Relaxed structures: MoFe2B4

Films of MoFe2B4 with (001) faces were cut to different thicknesses. Each has the bulk's composition, and bare surfaces. The in-plane lattice was held at the bulk's, and all atoms relaxed.

The (001) surface of MoFe2B4 (Immm), 6.2 Å film, spin-polarized, relaxed in PBEsol:
7
Lattice="3.0594 0 0 0 2.9601 0 0 0 17.5953" pbc="T T F"
Fe 1.53 1.48 6.524
B 0 0 6.846
B 0 1.48 7.859
Mo 1.53 0 8.798
B 0 1.48 9.736
B 0 0 10.749
Fe 1.53 1.48 11.071

The (001) surface of MoFe2B4 (Immm), 18.7 Å film, spin-polarized, relaxed in PBEsol:
21
Lattice="3.0594 0 0 0 2.9601 0 0 0 30.0901" pbc="T T F"
Fe 1.53 1.48 6.524
B 0 0 6.842
B 0 1.48 7.86
Mo 1.53 0 8.806
B 0 1.48 9.726
B 0 0 10.709
Fe 1.53 1.48 11.096
Fe 0 0 12.747
B 1.53 1.48 13.131
B 1.53 0 14.119
Mo 0 1.48 15.045
B 1.53 0 15.971
B 1.53 1.48 16.959
Fe 0 0 17.343
Fe 1.53 1.48 18.994
B 0 0 19.381
B 0 1.48 20.364
Mo 1.53 0 21.284
B 0 1.48 22.23
B 0 0 23.248
Fe 1.53 1.48 23.566
